Crystal record: Al6PAs4Sb (R3)

This crystal was derived from In6PAs4Sb (R3; itself made from InAs by substitution) by replacing In by Al.

How was it computed?
VASP relaxed the cell in PBE, with PBE PAW potentials (Al, P, As, Sb), a 450 eV cutoff, Gaussian smearing of 0.02 eV. That geometry also served for the hybrid HSE06 (VASP). A copy was also relaxed with the machine-learned potential PET-OMAD-S.

Computing times, on virtual CPUs of a shared server
Method | k-points | One run
PBE (VASP) | 4×4×4 | 2 min on 1 CPU
mBJ (VASP) | 4×4×4 | 4.6 min on 1 CPU
HSE06 (VASP) | 2×2×2 | 5.2 min on 1 CPU
PET-OMAD-S | n/a | under 1 s on 1 CPU
One run is the wall time to compute the 12-atom cell from scratch, at fixed geometry with those k-points, plus any analysis of its bands, orbitals and charges, which differs between methods.

The formation energy's elemental references include orthorhombic P.

Where are the atoms?
The crystal is trigonal (R3). Its primitive cell in extended XYZ format, in Å:
12
Lattice="2.0366 3.5275 6.6951 -4.0732 0 6.6951 2.0366 -3.5275 6.6951" pbc="T T T"
P 0 0 17.626
As 2.077 -1.165 7.531
As -2.048 -1.216 7.531
As 0 0 10.818
As -0.029 2.382 7.531
Al 2.115 -1.028 10.022
Al 0 0 20.075
Al -1.948 -1.318 10.022
Al 0 0 13.312
Al -0.167 2.346 10.022
Al 0 0 6.831
Sb 0 0 4.192

What is known of its stability?
At 0 K, PET-OMAD-S finds no imaginary vibration at the zone centre.

What does the calculation predict?
Method | Band gap (eV) | Formation energy (eV/atom) | Volume per atom (Å³) | Bulk modulus (GPa)
PBE | 1.45 | −0.434 | 24.05 | n/a
HSE06 | 2.23 | n/a | n/a | n/a
PET-OMAD-S | n/a | −0.385 | 23.35 | 66

In PBE the gap is direct; the conduction edge is mainly Al s and As s. The tight-binding model GFN1-xTB has no result, as it failed a test of convergence.